Relaxed structures: Sc2In2AlN5

In Sc2In2AlN5, every In atom was replaced by Ga or Y. Each began in the structure of Sc2In2AlN5, and the atoms and the lattice relaxed within its symmetry.

Sc2Ga2AlN5 (C2/m), relaxed in PBEsol (VASP):
{"group": "C2/m", "cell": {"a": 10.097, "b": 3.076, "c": 7.457, "beta": 120.33}, "sites": [["Al", "2c", 0, 0, 0.5], ["Ga", "4i", 0.2063, 0, 0.3045], ["N", "2a", 0, 0, 0], ["N", "4i", 0.1023, 0.5, 0.4135], ["N", "4i", 0.1951, 0, 0.786], ["Sc", "4i", 0.0955, 0.5, 0.8919]]}

Sc2Ga2AlN5 (C2/m), held on the lattice of Sc2In2AlN5, relaxed in r2SCAN (VASP):
{"group": "C2/m", "cell": {"a": 10.592, "b": 3.184, "c": 7.773, "beta": 119.89}, "sites": [["Al", "2c", 0, 0, 0.5], ["Ga", "4i", 0.2188, 0, 0.3104], ["N", "2a", 0, 0, 0], ["N", "4i", 0.1006, 0.5, 0.4146], ["N", "4i", 0.1922, 0, 0.7818], ["Sc", "4i", 0.0893, 0.5, 0.8874]]}

Sc2Ga2AlN5 (C2/m), held on the lattice of Sc2In2AlN5, relaxed in PBEsol (VASP):
{"group": "C2/m", "cell": {"a": 10.549, "b": 3.172, "c": 7.739, "beta": 119.88}, "sites": [["Al", "2c", 0, 0, 0.5], ["Ga", "4i", 0.217, 0, 0.3088], ["N", "2a", 0, 0, 0], ["N", "4i", 0.1009, 0.5, 0.4145], ["N", "4i", 0.1928, 0, 0.7843], ["Sc", "4i", 0.0903, 0.5, 0.8881]]}
